Relaxed structures: Cu2HgSiTe4

In Cu2HgSiTe4, one Si atom in 4 was replaced by C, Pd or Pb. All runs used one cell of 32 atoms, in which the atoms and the lattice relaxed.

C substituting for Si in Cu2HgSiTe4 (I-42m), 1 in 4, relaxed in r2SCAN:
{"group": "I-4m2", "cell": {"a": 8.676, "c": 23.139}, "sites": [["C", "2a", 0, 0, 0], ["Cu", "16j", 0.2426, 0.2436, 0.1212], ["Hg", "4e", 0, 0, 0.2565], ["Hg", "4f", 0, 0.5, 0.0027], ["Si", "2b", 0, 0, 0.5], ["Si", "2c", 0, 0.5, 0.25], ["Si", "2d", 0, 0.5, 0.75], ["Te", "8i", 0, 0.2067, 0.0601], ["Te", "8i", 0, 0.2297, 0.5677], ["Te", "8i", 0, 0.2662, 0.8164], ["Te", "8i", 0, 0.2773, 0.3224]]}

C substituting for Si in Cu2HgSiTe4 (I-42m), 1 in 4, relaxed in PBEsol:
{"group": "I-4m2", "cell": {"a": 8.602, "c": 22.92}, "sites": [["C", "2a", 0, 0, 0], ["Cu", "16j", 0.2424, 0.2432, 0.1212], ["Hg", "4e", 0, 0, 0.2572], ["Hg", "4f", 0, 0.5, 0.0027], ["Si", "2b", 0, 0, 0.5], ["Si", "2c", 0, 0.5, 0.25], ["Si", "2d", 0, 0.5, 0.75], ["Te", "8i", 0, 0.2074, 0.0602], ["Te", "8i", 0, 0.2316, 0.5684], ["Te", "8i", 0, 0.264, 0.8168], ["Te", "8i", 0, 0.2763, 0.3235]]}

C substituting for Si in Cu2HgSiTe4 (I-42m), 1 in 4, relaxed in r2SCAN+rVV10:
{"group": "I-4m2", "cell": {"a": 8.631, "c": 22.981}, "sites": [["C", "2a", 0, 0, 0], ["Cu", "16j", 0.2425, 0.2433, 0.1212], ["Hg", "4e", 0, 0, 0.257], ["Hg", "4f", 0, 0.5, 0.0029], ["Si", "2b", 0, 0, 0.5], ["Si", "2c", 0, 0.5, 0.25], ["Si", "2d", 0, 0.5, 0.75], ["Te", "8i", 0, 0.2069, 0.0602], ["Te", "8i", 0, 0.2304, 0.5679], ["Te", "8i", 0, 0.2653, 0.8164], ["Te", "8i", 0, 0.2773, 0.3228]]}

Pd substituting for Si in Cu2HgSiTe4 (I-42m), 1 in 4, relaxed in r2SCAN:
{"group": "I-4m2", "cell": {"a": 8.694, "c": 23.68}, "sites": [["Cu", "16j", 0.2463, 0.2498, 0.3752], ["Hg", "4e", 0, 0, 0.2465], ["Hg", "4f", 0, 0.5, 0.0091], ["Pd", "2a", 0, 0, 0], ["Si", "2b", 0, 0, 0.5], ["Si", "2c", 0, 0.5, 0.25], ["Si", "2d", 0, 0.5, 0.75], ["Te", "8i", 0, 0.2283, 0.0702], ["Te", "8i", 0, 0.2335, 0.5658], ["Te", "8i", 0, 0.2668, 0.3161], ["Te", "8i", 0, 0.2729, 0.8189]]}

Pd substituting for Si in Cu2HgSiTe4 (I-42m), 1 in 4, relaxed in PBEsol:
{"group": "I-4m2", "cell": {"a": 8.616, "c": 23.465}, "sites": [["Cu", "16j", 0.2466, 0.2497, 0.3752], ["Hg", "4e", 0, 0, 0.2469], ["Hg", "4f", 0, 0.5, 0.0082], ["Pd", "2a", 0, 0, 0], ["Si", "2b", 0, 0, 0.5], ["Si", "2c", 0, 0.5, 0.25], ["Si", "2d", 0, 0.5, 0.75], ["Te", "8i", 0, 0.2286, 0.07], ["Te", "8i", 0, 0.2354, 0.5664], ["Te", "8i", 0, 0.2652, 0.3169], ["Te", "8i", 0, 0.2709, 0.8196]]}

Pd substituting for Si in Cu2HgSiTe4 (I-42m), 1 in 4, relaxed in r2SCAN+rVV10:
{"group": "I-4m2", "cell": {"a": 8.646, "c": 23.531}, "sites": [["Cu", "16j", 0.2462, 0.2495, 0.3752], ["Hg", "4e", 0, 0, 0.2464], ["Hg", "4f", 0, 0.5, 0.0089], ["Pd", "2a", 0, 0, 0], ["Si", "2b", 0, 0, 0.5], ["Si", "2c", 0, 0.5, 0.25], ["Si", "2d", 0, 0.5, 0.75], ["Te", "8i", 0, 0.2284, 0.0703], ["Te", "8i", 0, 0.2343, 0.5659], ["Te", "8i", 0, 0.266, 0.3162], ["Te", "8i", 0, 0.2725, 0.8191]]}

Pb substituting for Si in Cu2HgSiTe4 (I-42m), 1 in 4, relaxed in r2SCAN:
{"group": "I-4m2", "cell": {"a": 8.76, "c": 24.006}, "sites": [["Cu", "16j", 0.2439, 0.2442, 0.3724], ["Hg", "4e", 0, 0, 0.2428], ["Hg", "4f", 0, 0.5, 0.0013], ["Pb", "2a", 0, 0, 0], ["Si", "2b", 0, 0, 0.5], ["Si", "2c", 0, 0.5, 0.25], ["Si", "2d", 0, 0.5, 0.75], ["Te", "8i", 0, 0.2296, 0.5669], ["Te", "8i", 0, 0.2523, 0.0769], ["Te", "8i", 0, 0.2633, 0.313], ["Te", "8i", 0, 0.2765, 0.819]]}

Pb substituting for Si in Cu2HgSiTe4 (I-42m), 1 in 4, relaxed in PBEsol:
{"group": "I-4m2", "cell": {"a": 8.684, "c": 23.783}, "sites": [["Cu", "16j", 0.2438, 0.2443, 0.6275], ["Hg", "4e", 0, 0, 0.2431], ["Hg", "4f", 0, 0.5, 0.0009], ["Pb", "2a", 0, 0, 0], ["Si", "2b", 0, 0, 0.5], ["Si", "2c", 0, 0.5, 0.25], ["Si", "2d", 0, 0.5, 0.75], ["Te", "8i", 0, 0.2314, 0.5676], ["Te", "8i", 0, 0.2537, 0.0773], ["Te", "8i", 0, 0.2617, 0.3137], ["Te", "8i", 0, 0.2748, 0.8197]]}

Pb substituting for Si in Cu2HgSiTe4 (I-42m), 1 in 4, relaxed in r2SCAN+rVV10:
{"group": "I-4m2", "cell": {"a": 8.709, "c": 23.859}, "sites": [["Cu", "16j", 0.2437, 0.2438, 0.3724], ["Hg", "4e", 0, 0, 0.2423], ["Hg", "4f", 0, 0.5, 0.0011], ["Pb", "2a", 0, 0, 0], ["Si", "2b", 0, 0, 0.5], ["Si", "2c", 0, 0.5, 0.25], ["Si", "2d", 0, 0.5, 0.75], ["Te", "8i", 0, 0.2302, 0.567], ["Te", "8i", 0, 0.2526, 0.077], ["Te", "8i", 0, 0.2623, 0.313], ["Te", "8i", 0, 0.2764, 0.8193]]}
